Trigonal Ta2V3Co from first principles

The starting structure is a calculated one from the Alexandria database (agm005845305).

Method
Our DFT code relaxed the cell in r2SCAN, with our DFT code's soft PAW datasets, plane waves to 500 eV, Gaussian smearing of 0.1 eV. A copy was also relaxed with the hybrid HSE06 (our DFT code), PBEsol (our DFT code) and the machine-learned potential PET-OMat-S.

Computing times, on virtual CPUs of a shared AMD EPYC server
Method | k-points | One run
r2SCAN (our DFT code) | 9×9×9 | 41 s on 1 CPU
r2SCAN (GPAW) | 9×9×9 | not given
PBEsol (our DFT code) | 9×9×9 | 29 s on 1 CPU
r2SCAN+rVV10 (our DFT code) | 9×9×9 | 1.7 min on 1 CPU
HSE06 (our DFT code) | 7×7×7 | 39 s on 4 CPUs
PET-OMat-S | n/a | under 1 s on 1 CPU
One run is the wall time to compute the 6-atom cell from scratch, at fixed geometry with those k-points, plus any analysis of its bands, orbitals and charges, which differs between methods.

The properties listed below are for a state with no moment on Co. HSE06 tends to make a metal's bands too wide and its moments too large, so a GGA is often nearer to measurement. The density of states is a broadened average over interpolated bands, and can be 20% or more from the value at the Fermi level itself.

Structure
data_Ta2V3Co
_symmetry_space_group_name_H-M 'R-3m'
_symmetry_Int_Tables_number 166
_cell_length_a 4.926
_cell_length_b 4.926
_cell_length_c 12.233
_cell_angle_alpha 90
_cell_angle_beta 90
_cell_angle_gamma 120
loop_
_atom_site_label
_atom_site_fract_x
_atom_site_fract_y
_atom_site_fract_z
V1 0 0.5 0.5
Co1 0 0 0
Ta1 0 0 0.3728

Properties
Property | r2SCAN | HSE06 | PBEsol | PET-OMat-S
Formation energy (eV/atom) | −0.158 | −0.089 | −0.192 | −0.196
Volume per atom (Å³) | 14.28 | 14.13 | 14.02 | 14.54
Bulk modulus (GPa) | n/a | 236 | 226 | 198
Density of states at E_F (states/eV per atom) | 1.14 | 0.82 | 1.16 | n/a
Shear modulus (GPa) | n/a | 82 | 89 | 80
Debye temperature from elasticity (K) | n/a | 375 | 389 | 369
Highest phonon at Γ (cm⁻¹) | 383 | 371 | 387 | 368

It has no band gap in r2SCAN, and the states at the Fermi level are mainly V d and Co d. It has none in HSE06 either.

Stability
At 0 K, r2SCAN finds no imaginary vibration at the zone centre.